Relaxed structures: YSc5SiSe3S2

In YSc5SiSe3S2, every Y atom was replaced by La, Dy, Lu or Bi. Each began in the structure of YSc5SiSe3S2, and the atoms and the lattice relaxed within its symmetry.

LaSc5SiSe3S2 (Cm), relaxed in PBEsol (VASP):
{"group": "Cm", "cell": {"a": 6.639, "b": 11.506, "c": 6.752, "beta": 109.59}, "sites": [["La", "2a", 0.2571, 0, 0.756], ["S", "4b", 0.0109, 0.325, 0.0135], ["Sc", "2a", 0.2439, 0.5, 0.2287], ["Sc", "4b", 0.2409, 0.1601, 0.2301], ["Sc", "4b", 0.2577, 0.3331, 0.7777], ["Se", "2a", 0.0204, 0.5, 0.4891], ["Se", "4b", 0.485, 0.3224, 0.4896], ["Si", "2a", 0.4894, 0.5, 0.0045]]}

LuSc5SiSe3S2 (Cm), relaxed in PBEsol (VASP):
{"group": "Cm", "cell": {"a": 6.526, "b": 11.303, "c": 6.632, "beta": 109.23}, "sites": [["Lu", "2a", 0.2439, 0.5, 0.2337], ["S", "4b", 0.4971, 0.1685, 0.9969], ["Sc", "2a", 0.2571, 0, 0.7711], ["Sc", "4b", 0.2419, 0.1663, 0.2266], ["Sc", "4b", 0.2576, 0.3355, 0.7712], ["Se", "2a", 0.4948, 0, 0.5019], ["Se", "4b", 0.0037, 0.1697, 0.5032], ["Si", "2a", 0.0036, 0, 0.9976]]}

Sc5BiSiSe3S2 (Cm), relaxed in PBEsol (VASP):
{"group": "Cm", "cell": {"a": 6.661, "b": 11.768, "c": 6.723, "beta": 109.75}, "sites": [["Bi", "2a", 0.2733, 0.5, 0.1694], ["S", "4b", 0.4651, 0.1887, 0.9963], ["Sc", "2a", 0.2836, 0, 0.7728], ["Sc", "4b", 0.2301, 0.1681, 0.2399], ["Sc", "4b", 0.2464, 0.3477, 0.7725], ["Se", "2a", 0.4918, 0, 0.4949], ["Se", "4b", 0.012, 0.1777, 0.5301], ["Si", "2a", 0.0444, 0, 0.9853]]}
